Magnetic moments of Rb2YV5O15 (Cmmm)

The starting structure is that of K2YNb5O15 (Cmmm), with Nb replaced by V, and K replaced by Rb.

VASP relaxed the atoms and the lattice in PBE+U, with PBE PAW potentials (O, V_pv, Rb_sv, Y_sv), a 520 eV cutoff, Gaussian smearing of 0.05 eV, U = 3.25 eV on V d and 3×3×6 k-points along the computed cell's own vectors. r2SCAN was run once at that geometry, with no U, from the same starting spins. The spins are collinear and spin–orbit coupling is left out, so no moment has an orbital part. An atom's moment is the part within a sphere round it, so the atoms' moments needn't add up to the cell's.

Computing times, on virtual CPUs of a shared server
Method | k-points | Work | Runs | Total CPU time
PBE+U (VASP) | 3×3×6 | 1 cell of 23 atoms, relaxed | 4 | 1.7 h
r2SCAN (VASP) | 3×3×6 | 1 cell of 23 atoms, fixed geometry | 1 | 52 min
A total includes any relaxation, mostly from another method's geometry, and further runs for band edges, spin states, other properties or references, whose cells and meshes can differ.

A machine-learned potential finds that the relaxed structure, once disturbed, distorts and gains about 57 meV per atom or more. The PBE+U formation energy is against the pure elements, each relaxed by the same method but with no U on V. It includes the fitted corrections of Wang et al. (2021) that the Materials Project uses: −0.687 eV for each O and −1.700 eV for each V. In a test on known compounds, such values lay typically 0.05 eV per atom from measured enthalpies, and over 0.18 in one case of ten. It doesn't show whether the crystal is stable against other compounds.

The crystal is orthorhombic (Cmmm). Its 23-atom cell in fractional coordinates:
a, b, c = 8.906, 8.906, 3.787 Å; α, β, γ = 90°, 90°, 112.47°
O 0.1372 0.1372 0.5
O 0.1494 0.8506 0.5
O 0.2754 0.4547 0.5
O 0.8506 0.1494 0.5
O 0.8628 0.8628 0.5
O 0.2973 0.053 0
O 0.7027 0.947 0
O 0.5453 0.7246 0.5
O 0.053 0.2973 0
O 0.5 0 0.5
O 0.4547 0.2754 0.5
O 0.947 0.7027 0
O 0.5 0.5 0
O 0.7246 0.5453 0.5
O 0 0.5 0.5
V 0.3221 0.0644 0.5
V 0.0644 0.3221 0.5
V 0.6779 0.9356 0.5
V 0.9356 0.6779 0.5
V 0.5 0.5 0.5
Rb 0.2941 0.7059 0
Rb 0.7059 0.2941 0
Y 0 0 0

Spin moments in μB, in the same order of atoms:
PBE+U: 0.00 0.00 0.00 0.00 0.00 0.00 0.00 0.00 0.00 0.00 0.00 0.00 0.00 0.00 0.00 0.00 0.00 0.00 0.00 0.00 0.00 0.00 0.00
r2SCAN: 0.00 0.00 0.00 0.00 0.00 0.00 0.00 0.00 0.00 0.00 0.00 0.00 0.00 0.00 0.00 0.00 0.00 0.00 0.00 0.00 0.00 0.00 0.00

Net spin moment of the 23-atom cell: PBE+U gives 0.00 μB, r2SCAN gives 0.00 μB
Formation energy: PBE+U gives −2.452 eV/atom
Volume: PBE+U gives 12.07 Å³ per atom

In PBE+U the state given has no atom with a moment of 0.1 μB or more, and a gap at the computed k-points. Its spins started with sizes of 3 μB on V. The crystal was first relaxed from a start with parallel spins, and two other patterns of signs were then tried at that geometry. Both ended with much the same moments as the first. An order that wasn't tried may lie lower. The relaxation kept the symmetry of the atoms and their starting spins. Any distortions of under 0.02 Å were then averaged out.